Relaxed structures: PdPtSi2

The amount of Ag in PdPtSi2 was varied, by putting it in place of one Pt atom in cells of 32 and 16 atoms. In each cell the atoms and the lattice relaxed.

Ag substituting for Pt in PdPtSi2 (P21/m), 12.5% Ag, relaxed in PBEsol (VASP):
32
Lattice="0 5.9996 5.5728 0 6.0109 -5.5595 -7.0918 0.0056 -5.5661" pbc="T T T"
Pt -6.226 7.889 -8.325
Si -6.216 5.585 -7.338
Si -4.432 8.549 -6.558
Pd -4.432 4.861 -5.613
Pd -6.223 1.119 -5.546
Pd -6.199 7.151 -5.527
Pd -2.666 7.151 -5.527
Si -6.201 3.488 -4.568
Si -2.664 3.488 -4.568
Si -6.262 9.464 -4.607
Si -4.432 0.541 -3.787
Si -4.432 6.48 -3.762
Si -0.888 6.496 -3.754
Pt -2.639 1.878 -2.765
Pt -4.432 4.181 -2.791
Pt -0.828 4.175 -2.793
Pt -6.188 7.831 -2.757
Pt -2.677 7.831 -2.757
Ag -4.432 10.119 -2.812
Si -6.221 5.504 -1.789
Si -2.643 5.504 -1.789
Si -2.648 11.585 -1.765
Si -0.875 2.531 -1
Si -0.898 8.536 -0.993
Si -4.432 8.474 -0.933
Pd -4.432 4.844 0.027
Pd -0.865 4.884 -0.009
Pd -2.642 7.119 0.026
Pd -0.908 10.889 -0.002
Si -2.603 3.453 0.953
Si -0.885 6.49 1.812
Pt -0.945 4.169 2.773

Ag substituting for Pt in PdPtSi2 (P21/m), 25% Ag, relaxed in PBEsol (VASP):
16
Lattice="3.5365 0.0001 5.5852 3.5365 -0.0001 -5.5852 -3.5365 6.0396 0.0128" pbc="T T T"
Si 2.652 0.485 -3.784
Pt 0.893 1.867 -2.771
Ag 2.652 4.14 -2.829
Si 0.846 5.599 -1.764
Si 2.652 2.485 -0.953
Pd 2.652 4.897 -0.067
Pd 0.858 1.129 0.038
Pd 4.447 1.129 0.038
Pd -0.884 4.882 0.051
Si 0.954 3.469 0.954
Si 4.35 3.469 0.954
Si 2.652 0.518 1.806
Pt 0.876 1.867 2.814
Pt 2.652 4.212 2.791
Si 0.922 5.599 3.822
Si 2.652 2.567 4.587
